Relaxed structures: Li3Lu2ScPt3Ge3

In Li3Lu2ScPt3Ge3, every Ge atom was replaced by Si, Sn or Pb. Each began in the structure of Li3Lu2ScPt3Ge3, and the atoms and the lattice relaxed within its symmetry.

Li3Lu2ScPt3Ge3 (Imm2), relaxed in r2SCAN:
{"group": "Imm2", "cell": {"a": 4.493, "b": 13.487, "c": 6.364}, "sites": [["Ge", "2b", 0, 0.5, 0.7506], ["Ge", "4d", 0, 0.1675, 0.7497], ["Li", "2a", 0, 0, 0.9857], ["Li", "4d", 0, 0.3367, 0.0077], ["Lu", "4d", 0, 0.1655, 0.2499], ["Pt", "2a", 0, 0, 0.5115], ["Pt", "4d", 0, 0.3366, 0.4937], ["Sc", "2b", 0, 0.5, 0.2504]]}

Li3Lu2ScPt3Ge3 (Imm2), relaxed in PBEsol:
{"group": "Imm2", "cell": {"a": 4.466, "b": 13.404, "c": 6.325}, "sites": [["Ge", "2b", 0, 0.5, 0.2492], ["Ge", "4d", 0, 0.1674, 0.2504], ["Li", "2a", 0, 0, 0.0133], ["Li", "4d", 0, 0.3366, 0.9929], ["Lu", "4d", 0, 0.1656, 0.7501], ["Pt", "2a", 0, 0, 0.4892], ["Pt", "4d", 0, 0.3365, 0.5059], ["Sc", "2b", 0, 0.5, 0.7497]]}

Li3Lu2ScPt3Ge3 (Imm2), relaxed in PBE0-1/3+SOC:
{"group": "Imm2", "cell": {"a": 4.477, "b": 13.441, "c": 6.34}, "sites": [["Ge", "2b", 0, 0.5, 0.7508], ["Ge", "4d", 0, 0.167, 0.7497], ["Li", "2a", 0, 0, 0.9868], ["Li", "4d", 0, 0.3366, 0.0073], ["Lu", "4d", 0, 0.1657, 0.2499], ["Pt", "2a", 0, 0, 0.5115], ["Pt", "4d", 0, 0.3368, 0.4935], ["Sc", "2b", 0, 0.5, 0.2503]]}

Li3Lu2ScPt3Ge3 (Imm2), relaxed in HSE06:
{"group": "Imm2", "cell": {"a": 4.494, "b": 13.49, "c": 6.364}, "sites": [["Ge", "2b", 0, 0.5, 0.2492], ["Ge", "4d", 0, 0.1672, 0.2504], ["Li", "2a", 0, 0, 0.0143], ["Li", "4d", 0, 0.3367, 0.9922], ["Lu", "4d", 0, 0.1655, 0.7501], ["Pt", "2a", 0, 0, 0.4877], ["Pt", "4d", 0, 0.337, 0.5069], ["Sc", "2b", 0, 0.5, 0.7496]]}

Li3Lu2ScPt3Si3 (Imm2), relaxed in PBEsol:
{"group": "Imm2", "cell": {"a": 4.41, "b": 13.247, "c": 6.25}, "sites": [["Li", "2a", 0, 0, 0.989], ["Li", "4d", 0, 0.3362, 0.0062], ["Lu", "4d", 0, 0.1658, 0.2502], ["Pt", "2a", 0, 0, 0.5109], ["Pt", "4d", 0, 0.3368, 0.4937], ["Sc", "2b", 0, 0.5, 0.2497], ["Si", "2b", 0, 0.5, 0.7497], ["Si", "4d", 0, 0.1663, 0.7502]]}

Li3Lu2ScPt3Si3 (Imm2), relaxed in HSE06:
{"group": "Imm2", "cell": {"a": 4.436, "b": 13.333, "c": 6.288}, "sites": [["Li", "2a", 0, 0, 0.9884], ["Li", "4d", 0, 0.3364, 0.0069], ["Lu", "4d", 0, 0.1658, 0.2501], ["Pt", "2a", 0, 0, 0.5121], ["Pt", "4d", 0, 0.3374, 0.4927], ["Sc", "2b", 0, 0.5, 0.2497], ["Si", "2b", 0, 0.5, 0.7496], ["Si", "4d", 0, 0.1659, 0.7504]]}

Li3Lu2ScPt3Sn3 (Imm2), relaxed in PBEsol:
{"group": "Imm2", "cell": {"a": 4.615, "b": 13.844, "c": 6.527}, "sites": [["Li", "2a", 0, 0, 0.9888], ["Li", "4d", 0, 0.3364, 0.0059], ["Lu", "4d", 0, 0.166, 0.2497], ["Pt", "2a", 0, 0, 0.5077], ["Pt", "4d", 0, 0.3358, 0.4958], ["Sc", "2b", 0, 0.5, 0.2507], ["Sn", "2b", 0, 0.5, 0.751], ["Sn", "4d", 0, 0.1674, 0.7494]]}

Li3Lu2ScPt3Sn3 (Imm2), relaxed in PBE0-1/3+SOC:
{"group": "Imm2", "cell": {"a": 4.627, "b": 13.884, "c": 6.546}, "sites": [["Li", "2a", 0, 0, 0.9884], ["Li", "4d", 0, 0.3365, 0.0062], ["Lu", "4d", 0, 0.166, 0.2496], ["Pt", "2a", 0, 0, 0.5087], ["Pt", "4d", 0, 0.3361, 0.4951], ["Sc", "2b", 0, 0.5, 0.2509], ["Sn", "2b", 0, 0.5, 0.7511], ["Sn", "4d", 0, 0.1671, 0.7495]]}

Li3Lu2ScPt3Sn3 (Imm2), relaxed in HSE06:
{"group": "Imm2", "cell": {"a": 4.644, "b": 13.933, "c": 6.569}, "sites": [["Li", "2a", 0, 0, 0.9876], ["Li", "4d", 0, 0.3367, 0.0066], ["Lu", "4d", 0, 0.1659, 0.2497], ["Pt", "2a", 0, 0, 0.5093], ["Pt", "4d", 0, 0.3363, 0.4948], ["Sc", "2b", 0, 0.5, 0.2509], ["Sn", "2b", 0, 0.5, 0.7511], ["Sn", "4d", 0, 0.1674, 0.7494]]}

Li3Lu2ScPt3Pb3 (Imm2), relaxed in PBEsol:
{"group": "Imm2", "cell": {"a": 4.689, "b": 14.063, "c": 6.628}, "sites": [["Li", "2a", 0, 0, 0.9862], ["Li", "4d", 0, 0.337, 0.0072], ["Lu", "4d", 0, 0.1657, 0.2495], ["Pb", "2b", 0, 0.5, 0.7516], ["Pb", "4d", 0, 0.1681, 0.7491], ["Pt", "2a", 0, 0, 0.5081], ["Pt", "4d", 0, 0.3359, 0.4956], ["Sc", "2b", 0, 0.5, 0.2512]]}

Li3Lu2ScPt3Pb3 (Imm2), relaxed in HSE06:
{"group": "Imm2", "cell": {"a": 4.716, "b": 14.143, "c": 6.665}, "sites": [["Li", "2a", 0, 0, 0.0157], ["Li", "4d", 0, 0.3374, 0.9917], ["Lu", "4d", 0, 0.1656, 0.7506], ["Pb", "2b", 0, 0.5, 0.2481], ["Pb", "4d", 0, 0.1684, 0.251], ["Pt", "2a", 0, 0, 0.4898], ["Pt", "4d", 0, 0.3366, 0.5057], ["Sc", "2b", 0, 0.5, 0.7484]]}

Li3Lu2ScPt3Sn3 (Imm2), held on the lattice of Li3Lu2ScPt3Ge3, relaxed in r2SCAN:
{"group": "Imm2", "cell": {"a": 4.494, "b": 13.487, "c": 6.363}, "sites": [["Li", "2a", 0, 0, 0.0101], ["Li", "4d", 0, 0.336, 0.9947], ["Lu", "4d", 0, 0.166, 0.7501], ["Pt", "2a", 0, 0, 0.492], ["Pt", "4d", 0, 0.336, 0.5043], ["Sc", "2b", 0, 0.5, 0.7496], ["Sn", "2b", 0, 0.5, 0.2484], ["Sn", "4d", 0, 0.1675, 0.2508]]}

Li3Lu2ScPt3Sn3 (Imm2), held on the lattice of Li3Lu2ScPt3Ge3, relaxed in PBEsol:
{"group": "Imm2", "cell": {"a": 4.467, "b": 13.404, "c": 6.324}, "sites": [["Li", "2a", 0, 0, 0.9902], ["Li", "4d", 0, 0.3359, 0.0051], ["Lu", "4d", 0, 0.166, 0.2499], ["Pt", "2a", 0, 0, 0.5077], ["Pt", "4d", 0, 0.3359, 0.4959], ["Sc", "2b", 0, 0.5, 0.2503], ["Sn", "2b", 0, 0.5, 0.7517], ["Sn", "4d", 0, 0.1675, 0.7492]]}

Li3Lu2ScPt3Sn3 (Imm2), held on the lattice of Li3Lu2ScPt3Ge3, relaxed in HSE06:
{"group": "Imm2", "cell": {"a": 4.494, "b": 13.49, "c": 6.364}, "sites": [["Li", "2a", 0, 0, 0.9896], ["Li", "4d", 0, 0.336, 0.0055], ["Lu", "4d", 0, 0.166, 0.2499], ["Pt", "2a", 0, 0, 0.5087], ["Pt", "4d", 0, 0.3362, 0.4953], ["Sc", "2b", 0, 0.5, 0.2504], ["Sn", "2b", 0, 0.5, 0.7517], ["Sn", "4d", 0, 0.1675, 0.7491]]}
